Crystal record: Cr2OsO6 (P42/mnm)

The starting structure is that of ReCr2O6 (P42/mnm), with Re replaced by Os.

VASP relaxed the atoms and the lattice in PBE+U, with PBE PAW potentials (O, Cr_pv, Os), a 520 eV cutoff, Gaussian smearing of 0.05 eV, U = 3.7 eV on Cr d and 5×5×3 k-points along the computed cell's own vectors. r2SCAN was run once at that geometry, with no U, from the same starting spins. Its potential for Cr has the 3p shell in the core. The spins are collinear and spin–orbit coupling is left out, so no moment has an orbital part. An atom's moment is the part within a sphere round it, so the atoms' moments needn't add up to the cell's. In a test, such moments on V to Ni lay typically 0.2 to 0.4 μB from measured ordered moments. In a test, a search of spin orders like the one below ended with antiparallel spins for three in four known antiferromagnets, and with parallel ones for seven in eight ferromagnets.

Computing times, on virtual CPUs of a shared Intel Xeon server
Method | k-points | Work | Runs | Total CPU time
PBE+U (VASP) | 5×5×3 | 1 cell of 18 atoms, relaxed | 7 | 1.9 h
r2SCAN (VASP) | 5×5×3 | 1 cell of 18 atoms, fixed geometry | 1 | 17 min
A total includes any relaxation, mostly from another method's geometry, and further runs for band edges, spin states, other properties or references, whose cells and meshes can differ.

In a metal, r2SCAN tends to overstate moments. The PBE+U formation energy is against the pure elements, each relaxed by the same method but with no U on Cr. It includes the fitted corrections of Wang et al. (2021) that the Materials Project uses: −0.687 eV for each O and −1.999 eV for each Cr. In a test on known compounds, such values lay typically 0.05 eV per atom from measured enthalpies, and over 0.18 in one case of ten. It doesn't show whether the crystal is stable against other compounds.

Net spin moment of the 18-atom cell: PBE+U gives 0.00 μB, r2SCAN gives 0.00 μB
Formation energy: PBE+U gives −1.947 eV/atom
Volume: PBE+U gives 10.68 Å³ per atom

In PBE+U the state given has antiparallel spins that cancel, and no gap or one of under 0.1 eV. Its spins started with sizes of 4 μB on Cr. The crystal was first relaxed from a start with parallel spins, and two other patterns of signs were then tried at that geometry. The lower lay 6 meV per atom of Cr below the first state, so it was relaxed in its turn and is the one given. The first had parallel spins, with a net moment of 12.35 μB for this cell. So small a difference leaves the true order open. The relaxation kept the symmetry of the atoms and their starting spins. Any distortions of under 0.02 Å were then averaged out.

The crystal is tetragonal (P42/mnm). Its 18-atom cell in fractional coordinates:
a, b, c = 4.583, 4.583, 9.157 Å; α, β, γ = 90°, 90°, 90°
O 0.6934 0.6934 0.6634
O 0.3066 0.3066 0.6634
O 0.6934 0.6934 0.3366
O 0.1934 0.8066 0.1634
O 0.8066 0.1934 0.1634
O 0.8066 0.1934 0.8366
O 0.2944 0.2944 0
O 0.2056 0.7944 0.5
O 0.7944 0.2056 0.5
O 0.1934 0.8066 0.8366
O 0.3066 0.3066 0.3366
O 0.7056 0.7056 0
Cr 0 0 0.3331
Cr 0.5 0.5 0.8331
Cr 0 0 0.6669
Cr 0.5 0.5 0.1669
Os 0 0 0
Os 0.5 0.5 0.5

Spin moments in μB, in the same order of atoms:
PBE+U: −0.01 −0.01 −0.01 0.01 0.01 0.01 0.04 −0.04 −0.04 0.01 −0.01 0.04 2.89 −2.89 2.89 −2.89 0.25 −0.25
r2SCAN: 0.01 0.01 0.01 −0.01 −0.01 −0.01 0.03 −0.03 −0.03 −0.01 0.01 0.03 2.74 −2.74 2.74 −2.74 −0.02 0.02